Relaxed structures: Sr4Ni3PdIn4

In Sr4Ni3PdIn4, every Pd atom was replaced by Pt or Au. Each began in the structure of Sr4Ni3PdIn4, and the atoms and the lattice relaxed within its symmetry.

Sr4Ni3PtIn4 (Pm), relaxed in PBEsol (VASP):
{"group": "Pm", "cell": {"a": 7.441, "b": 4.442, "c": 8.292, "beta": 90.34}, "sites": [["In", "1a", 0.354, 0, 0.0634], ["In", "1a", 0.8582, 0, 0.4268], ["In", "1b", 0.1521, 0.5, 0.5631], ["In", "1b", 0.6427, 0.5, 0.944], ["Ni", "1a", 0.2128, 0, 0.377], ["Ni", "1a", 0.7121, 0, 0.1235], ["Ni", "1b", 0.2871, 0.5, 0.8783], ["Pt", "1b", 0.7775, 0.5, 0.6248], ["Sr", "1a", 0.4721, 0, 0.6785], ["Sr", "1a", 0.9695, 0, 0.8222], ["Sr", "1b", 0.0331, 0.5, 0.175], ["Sr", "1b", 0.5289, 0.5, 0.3235]]}

Sr4Ni3AuIn4 (Pm), relaxed in PBEsol (VASP):
{"group": "Pm", "cell": {"a": 7.444, "b": 4.482, "c": 8.368, "beta": 90.94}, "sites": [["Au", "1b", 0.7753, 0.5, 0.6258], ["In", "1a", 0.3539, 0, 0.0632], ["In", "1a", 0.8619, 0, 0.4211], ["In", "1b", 0.1574, 0.5, 0.5604], ["In", "1b", 0.6399, 0.5, 0.9503], ["Ni", "1a", 0.2139, 0, 0.3776], ["Ni", "1a", 0.7127, 0, 0.1217], ["Ni", "1b", 0.2843, 0.5, 0.8783], ["Sr", "1a", 0.4652, 0, 0.6821], ["Sr", "1a", 0.9715, 0, 0.8249], ["Sr", "1b", 0.0366, 0.5, 0.1737], ["Sr", "1b", 0.5275, 0.5, 0.321]]}
